RbYTe2 (R3m)

RbYTe2 was built from CsYTe2 (R3m) by replacing Cs by Rb.

How was it computed?
The geometry is from r2SCAN (VASP, 450 eV cutoff) under symmetry constraints. Single-point runs followed with the hybrid HSE06 (VASP).

Computing times, on virtual CPUs of a shared Intel Xeon server
Method | k-points | One run
r2SCAN (VASP) | 8×8×8 | not given
SCAN (VASP) | 8×8×8 | not given
TASK (GPAW) | 8×8×8 | 7.9 min on 2 CPUs
B1WC (VASP) | 4×4×4 | not given
HSE06 (VASP) | 4×4×4 | not given
One run is the wall time to compute the 4-atom cell from scratch, at fixed geometry with those k-points, plus any analysis of its bands, orbitals and charges, which differs between methods.

Spin-orbit coupling is left out of the gap, though the crystal holds Te. A mobility here is the drift mobility that phonons alone allow, with no impurities, defects or alloy disorder; a Hall mobility can be 0.6 to 2 times that. It is from the Boltzmann equation at the r2SCAN geometry, with bands fitted to a separate HSE06 run and spin–orbit coupling added. The phonons and couplings are PBEsol's, as the program for them takes no meta-GGA. The phonons are adjusted to match the speeds of sound and zone-centre vibrations of r2SCAN (VASP), and PBEsol's permittivity is lowered by a rule tuned to measured ones. In tests with r2SCAN the mobility was 0.7 to 1.2 times the highest measured one for the purest crystals (Si, Ge, GaAs and InP). Across 33 crystals this ratio was typically 1.3, as it was with PBEsol, and between 0.8 and 5 in four cases out of five. A change of under about 10% can be numerical.

What does the calculation predict?
Band gap (eV): r2SCAN gives 1.80, HSE06 gives 2.15
Formation energy (eV/atom): r2SCAN gives −1.662
Volume per atom (Å³): r2SCAN gives 37.83
Electron mobility at 300 K (mean over directions), in cm²/(V s): r2SCAN gives 24.8

In r2SCAN the gap is indirect; the valence edge is mainly Te p; the conduction edge is mainly Y d. Local-orbital PBEsol in the program SIESTA disagrees on the band gap, giving 1.25 eV. PBEsol in the program Quantum ESPRESSO disagrees on the band gap, giving 1.25 eV.

What has been measured?
A sample of this composition has been made, with a cell that fits P63/mmc (quoted by Azzouz et al., 2019).

What is known of its stability?
At 0 K, r2SCAN finds no imaginary vibration at the zone centre.

Where are the atoms?
The crystal is trigonal (R3m). Its primitive cell in JSON:
{"lattice_angstrom": [[4.5009, 0.0, 0.0], [-2.2504, -3.8979, 0.0], [0.0, 2.5986, -8.6256]], "species": ["Y", "Te", "Te", "Rb"], "fractional": [[0.1686, 0.3371, 0.5057], [0.5681, 0.1361, 0.7042], [0.7687, 0.5373, 0.306], [0.0, 0.0, 0.0]]}